Trigonal SnGeHfZrO6 from first principles

SnGeHfZrO6 was built from Pb2HfZrO6 (R3m; itself made from Pb2ZrTiO6 by substitution) by replacing 50% of the Pb by Sr in an ordered pattern, then replacing Pb by Sn, then replacing Sr by Ge.

How was it computed?
Quantum ESPRESSO relaxed the cell in PBE, with GBRV 1.5 ultrasoft PBE pseudopotentials, cutoffs of 60 Ry for the orbitals and 480 Ry for the density, and Gaussian smearing of 0.02 eV. That geometry also served for the hybrid HSE06@PBE (GPAW). A copy was also relaxed with the machine-learned potential MACE-MPA-0.

Computing times, on virtual CPUs of a shared server
Method | k-points | One run
PBE (Quantum ESPRESSO) | 6×6×6 | 2.9 min on 6 CPUs
HSE06@PBE (GPAW) | 3×3×3 | not given
MACE-MPA-0 | n/a | under 1 s on 1 CPU
One run is the wall time to compute the 10-atom cell from scratch, at fixed geometry with those k-points, plus any analysis of its bands, orbitals and charges, which differs between methods.

The HSE06@PBE k-mesh misses a band edge, which was reached by a step of 0.60 eV along the PBE bands.

Where are the atoms?
The crystal is trigonal (R3m). Its primitive cell in extended XYZ format, in Å:
10
Lattice="-2.9374 -1.6959 -4.9433 0 3.3918 -4.9433 2.9374 -1.6959 -4.9433" pbc="T T T"
O 0 -1.838 -8.459
O 0 1.566 -6.022
O -1.592 0.919 -8.459
O 1.356 -0.783 -6.022
O 1.592 0.919 -8.459
O -1.356 -0.783 -6.022
Zr 0 0 -0.242
Hf 0 0 -7.532
Ge 0 0 -12.118
Sn 0 0 -4.404

What does the calculation predict?
Method | Band gap (eV) | Formation energy (eV/atom) | Volume per atom (Å³) | Bulk modulus (GPa)
PBE | 3.20 | −2.482 | 14.78 | n/a
HSE06@PBE | 4.32 | n/a | n/a | n/a
MACE-MPA-0 | n/a | −2.620 | 15.01 | 113

In PBE the gap is nearly direct.

What is known of its stability?
At 0 K, MACE-MPA-0 finds no imaginary vibration in a supercell of 80 atoms.